Relaxed structures: Sc3In2N5

In Sc3In2N5, a fraction x of the In atoms was replaced by Al. Every composition used one cell of 20 atoms with 4 of these sites, and the atoms and the lattice relaxed.

Sc3In2N5 (C2/m), relaxed in PBEsol (VASP):
{"group": "C2/m", "cell": {"a": 5.601, "b": 3.234, "c": 13.103, "beta": 98.19}, "sites": [["In", "4i", 0.0997, 0, 0.2993], ["N", "2a", 0, 0, 0], ["N", "4i", 0.1021, 0.5, 0.8061], ["N", "4i", 0.1984, 0, 0.5952], ["Sc", "2d", 0, 0.5, 0.5], ["Sc", "4i", 0.1997, 0.5, 0.0991]]}
